Relaxed structures: BaMg4Si3

The amount of Ge in BaMg4Si3 was varied, by putting it in place of one Si atom (9-fold site) in cells of 32 and 16 atoms. In each cell the atoms and the lattice relaxed.

BaMg4Si3 (P4/mmm), relaxed in PBE (SIESTA):
{"group": "P4/mmm", "cell": {"a": 4.63, "c": 8.639}, "sites": [["Ba", "1a", 0, 0, 0], ["Mg", "4i", 0, 0.5, 0.3178], ["Si", "1b", 0, 0, 0.5], ["Si", "2h", 0.5, 0.5, 0.1419]]}

Ge substituting for Si (9-fold site) in BaMg4Si3 (P4/mmm), 8.33% Ge, relaxed in PBEsol (VASP):
{"group": "I4mm", "cell": {"a": 9.165, "c": 17.082}, "sites": [["Ba", "8c", 0.2499, 0.2499, 0.7502], ["Ge", "2a", 0, 0, 0.6777], ["Mg", "8d", 0, 0.2497, 0.0916], ["Mg", "8d", 0, 0.2499, 0.4085], ["Mg", "8d", 0, 0.2501, 0.9088], ["Mg", "8d", 0, 0.2518, 0.5908], ["Si", "2a", 0, 0, 0.1795], ["Si", "2a", 0, 0, 0.3208], ["Si", "2a", 0, 0, 0.8221], ["Si", "4b", 0, 0.5, 0.1794], ["Si", "4b", 0, 0.5, 0.3208], ["Si", "8c", 0.25, 0.25, 0]]}

Ge substituting for Si (9-fold site) in BaMg4Si3 (P4/mmm), 8.33% Ge, relaxed in PBE (SIESTA):
{"group": "I4mm", "cell": {"a": 9.267, "c": 17.314}, "sites": [["Ba", "8c", 0.2499, 0.2499, 0.7502], ["Ge", "2a", 0, 0, 0.6775], ["Mg", "8d", 0, 0.2497, 0.0912], ["Mg", "8d", 0, 0.2499, 0.4088], ["Mg", "8d", 0, 0.2503, 0.9093], ["Mg", "8d", 0, 0.2521, 0.5903], ["Si", "2a", 0, 0, 0.1792], ["Si", "2a", 0, 0, 0.321], ["Si", "2a", 0, 0, 0.8232], ["Si", "4b", 0, 0.5, 0.1791], ["Si", "4b", 0, 0.5, 0.321], ["Si", "8c", 0.25, 0.25, 0.5]]}

Ge substituting for Si (9-fold site) in BaMg4Si3 (P4/mmm), 16.7% Ge, relaxed in PBEsol (VASP):
{"group": "I4mm", "cell": {"a": 6.479, "c": 17.139}, "sites": [["Ba", "4b", 0, 0.5, 0.0003], ["Ge", "2a", 0, 0, 0.4278], ["Mg", "8c", 0.2483, 0.2483, 0.8409], ["Mg", "8c", 0.2497, 0.2497, 0.1588], ["Si", "2a", 0, 0, 0.0708], ["Si", "2a", 0, 0, 0.5724], ["Si", "2a", 0, 0, 0.9295], ["Si", "4b", 0, 0.5, 0.25]]}

Ge substituting for Si (9-fold site) in BaMg4Si3 (P4/mmm), 16.7% Ge, relaxed in PBE (SIESTA):
{"group": "I4mm", "cell": {"a": 6.554, "c": 17.377}, "sites": [["Ba", "4b", 0, 0.5, 0.0004], ["Ge", "2a", 0, 0, 0.4275], ["Mg", "8c", 0.248, 0.248, 0.8404], ["Mg", "8c", 0.2496, 0.2496, 0.1592], ["Si", "2a", 0, 0, 0.0709], ["Si", "2a", 0, 0, 0.5734], ["Si", "2a", 0, 0, 0.9292], ["Si", "4b", 0, 0.5, 0.25]]}
